Crystal record: Sn3Zn2CdS3Se3 (P31m)

Sn3Zn2CdS3Se3 was derived from MgZnSSe (P3m1; itself made from ZnSe by substitution) by replacing 33.3% of the Zn by Cd in an ordered pattern, then replacing Mg by Sn.

Structure relaxed by r2SCAN in our DFT code. Also run on that structure: the hybrid HSE06@PBE (GPAW). Relaxed separately: PBEsol (our DFT code).

Computing times, on virtual CPUs of a shared Intel Xeon (Granite Rapids) server
Method | k-points | One run
r2SCAN (our DFT code) | 4×4×4 | 83 s on 1 CPU
r2SCAN (VASP) | 4×4×4 | not given
PBEsol (our DFT code) | 4×4×4 | 50 s on 1 CPU
HSE06@PBE (GPAW) | 2×2×2 | not given
One run is the wall time to compute the 12-atom cell from scratch, at fixed geometry with those k-points, plus any analysis of its bands, orbitals and charges, which differs between methods.

A machine-learned potential finds that this structure, once disturbed, distorts and gains at least 70 meV per atom. The formation energy's elemental references include the S8 molecule.

Band gap (eV): r2SCAN gives 0.80, HSE06@PBE gives 1.35, PBEsol gives 0.46
Formation energy (eV/atom): r2SCAN gives −0.495, PBEsol gives −0.396
Volume per atom (Å³): r2SCAN gives 29.07, PBEsol gives 27.98
Harmonic-mean electron mass (m_e): r2SCAN gives 0.426, PBEsol gives 0.363

In r2SCAN the gap is indirect; the valence edge is mainly Se p.

At 0 K, the machine-learned potential PET-OMAD-S finds it unstable against strain.

The crystal is trigonal (P31m). Its primitive cell in extended XYZ format, in Å:
12
Lattice="8.2059 0 0 0 3.5029 6.0671 0 -7.0057 0" pbc="T T T"
Sn 4.018 -1.138 6.016
Sn 4.018 -1.227 2.022
Sn 4.018 2.365 4.096
S 2.792 1.168 2.022
S 2.613 -2.335 4.045
S 2.613 -2.335 0
Cd 0.077 1.168 2.022
Zn 0.134 -2.335 4.045
Zn 0.134 -2.335 0
Se 7.555 -1.094 5.939
Se 7.555 -1.315 2.022
Se 7.555 2.409 4.172

Zn has 1 S at 2.48 and 3 Se at 2.40 Å; Cd has 1 S at 2.71 and 3 Se at 2.59 Å; Sn has 3 S at 2.69 to 2.70 Å.